Relaxed structures: Ru

The amount of Au in Ru was varied, by putting it in place of one Ru atom in cells of 36, 24 and 16 atoms. In each cell the atoms and the lattice relaxed.

Au substituting for Ru in Ru (P63/mmc), 2.78% Au, relaxed in PBEsol:
{"group": "P-6m2", "cell": {"a": 8.084, "c": 8.527}, "sites": [["Au", "1a", 0, 0, 0], ["Ru", "1b", 0, 0, 0.5], ["Ru", "1c", "1/3", "2/3", 0], ["Ru", "1d", "1/3", "2/3", 0.5], ["Ru", "1e", "2/3", "1/3", 0], ["Ru", "1f", "2/3", "1/3", 0.5], ["Ru", "6l", 0.0004, 0.3391, 0], ["Ru", "6m", 0.0002, 0.335, 0.5], ["Ru", "6n", 0.1109, 0.5554, 0.2506], ["Ru", "6n", 0.1126, 0.2253, 0.2555], ["Ru", "6n", 0.4447, 0.2223, 0.2509]]}

Au substituting for Ru in Ru (P63/mmc), 4.17% Au, relaxed in PBEsol:
{"group": "R32", "cell": {"a": 9.348, "c": 12.798}, "sites": [["Au", "3a", 0, 0, 0], ["Ru", "6c", 0, 0, 0.3337], ["Ru", "9d", 0, 0.4998, 0], ["Ru", "9e", 0, 0.1662, 0.5], ["Ru", "9e", 0, 0.6665, 0.5], ["Ru", "18f", 0.0006, 0.1689, 0.1698], ["Ru", "18f", 0.0041, 0.5022, 0.3328]]}

Au substituting for Ru in Ru (P63/mmc), 6.25% Au, relaxed in PBEsol:
{"group": "Fmm2", "cell": {"a": 8.556, "b": 10.807, "c": 9.361}, "sites": [["Au", "4a", 0, 0, 0.9577], ["Ru", "4a", 0, 0, 0.4585], ["Ru", "8b", 0.25, 0.25, 0.2926], ["Ru", "8c", 0, 0.1266, 0.2107], ["Ru", "8c", 0, 0.1271, 0.7056], ["Ru", "8c", 0, 0.2468, 0.4583], ["Ru", "8d", 0.2452, 0, 0.2896], ["Ru", "16e", 0.2453, 0.1266, 0.5425]]}
